Relaxed structures: TiSn2Se6

The amount of P in TiSn2Se6 was varied, by putting it in place of one Se atom (site 2 of 3) in cells of 36 and 9 atoms. In each cell the atoms and the lattice relaxed.

P substituting for Se (site 2 of 3) in TiSn2Se6 (P-3m1), 4.17% P, spin-polarized, relaxed in PBE+D3(BJ) (VASP):
{"group": "P3m1", "cell": {"a": 7.497, "c": 17.637}, "sites": [["P", "1a", 0, 0, 0.5746], ["Se", "1a", 0, 0, 0.2657], ["Se", "1a", 0, 0, 0.9178], ["Se", "1b", "1/3", "2/3", 0.0816], ["Se", "1b", "1/3", "2/3", 0.4217], ["Se", "1b", "1/3", "2/3", 0.7339], ["Se", "3d", 0.0012, 0.5006, 0.2663], ["Se", "3d", 0.0018, 0.5009, 0.582], ["Se", "3d", 0.3296, 0.1648, 0.7326], ["Se", "3d", 0.334, 0.167, 0.0821], ["Se", "3d", 0.3377, 0.1689, 0.4198], ["Se", "3d", 0.5012, 0.0024, 0.9169], ["Sn", "1c", "2/3", "1/3", 0.1748], ["Sn", "1c", "2/3", "1/3", 0.823], ["Sn", "3d", 0.1666, 0.3332, 0.8256], ["Sn", "3d", 0.1666, 0.3332, 0.1739], ["Ti", "1c", "2/3", "1/3", 0.504], ["Ti", "3d", 0.1596, 0.3193, 0.5018]]}

P substituting for Se (site 2 of 3) in TiSn2Se6 (P-3m1), 16.7% P, relaxed in PBE+D3(BJ) (VASP):
9
Lattice="3.2317 0 1.8658 -3.2317 0 1.8658 0 -17.1457 0" pbc="T T T"
Sn 0 -14.019 0
Ti 0 -8.749 0
Sn 0 -3.01 0
Se 1.077 -15.655 1.866
Se -1.077 -12.348 1.866
P 1.077 -10.035 1.866
Se -1.077 -7.316 1.866
Se 1.077 -4.649 1.866
Se -1.077 -1.377 1.866
